Relaxed structures: ErNi4Cd

In ErNi4Cd, one Ni atom in 16 was replaced by Co, Cu or Pd. All runs used one cell of 24 atoms, in which the atoms and the lattice relaxed.

ErNi4Cd (F-43m), spin-polarized, relaxed in PBEsol (VASP):
{"group": "F-43m", "cell": {"a": 6.904}, "sites": [["Cd", "4c", 0.25, 0.25, 0.25], ["Er", "4a", 0, 0, 0], ["Ni", "16e", 0.1242, 0.1242, 0.6242]]}

ErNi4Cd (F-43m), spin-polarized, relaxed in PBEsol+U (our DFT code):
{"group": "F-43m", "cell": {"a": 6.903}, "sites": [["Cd", "4c", 0.25, 0.25, 0.25], ["Er", "4a", 0, 0, 0], ["Ni", "16e", 0.1243, 0.1243, 0.6243]]}

ErNi4Cd (F-43m), spin-polarized, relaxed in r2SCAN (our DFT code):
{"group": "F-43m", "cell": {"a": 6.934}, "sites": [["Cd", "4c", 0.25, 0.25, 0.25], ["Er", "4a", 0, 0, 0], ["Ni", "16e", 0.1242, 0.1242, 0.6242]]}

ErNi4Cd (F-43m), spin-polarized, relaxed in HSE06 (our DFT code) (doubtful):
{"group": "F-43m", "cell": {"a": 6.989}, "sites": [["Cd", "4c", 0.25, 0.25, 0.25], ["Er", "4a", 0, 0, 0], ["Ni", "16e", 0.1238, 0.1238, 0.6238]]}

Pd substituting for Ni in ErNi4Cd (F-43m), 1 in 16, spin-polarized, relaxed in PBEsol (VASP):
{"group": "R3m", "cell": {"a": 9.797, "c": 12.1}, "sites": [["Cd", "3a", 0, 0, 0.2487], ["Cd", "9b", 0.1682, 0.3364, 0.5828], ["Er", "3a", 0, 0, 0.0018], ["Er", "9b", 0.0015, 0.5008, 0.9999], ["Ni", "9b", 0.0002, 0.5001, 0.6244], ["Ni", "9b", 0.0847, 0.1694, 0.797], ["Ni", "9b", 0.1675, 0.0837, 0.4532], ["Ni", "18c", 0.0839, 0.4163, 0.7922], ["Pd", "3a", 0, 0, 0.624]]}

Pd substituting for Ni in ErNi4Cd (F-43m), 1 in 16, spin-polarized, relaxed in r2SCAN (VASP):
{"group": "R3m", "cell": {"a": 9.847, "c": 12.171}, "sites": [["Cd", "3a", 0, 0, 0.2486], ["Cd", "9b", 0.1683, 0.3366, 0.5827], ["Er", "3a", 0, 0, 0.002], ["Er", "9b", 0.0017, 0.5008, 0], ["Ni", "9b", 0.0848, 0.1697, 0.7975], ["Ni", "9b", 0.1667, 0.3334, 0.9575], ["Ni", "9b", 0.1672, 0.0836, 0.4528], ["Ni", "18c", 0.0839, 0.4161, 0.7923], ["Pd", "3a", 0, 0, 0.624]]}
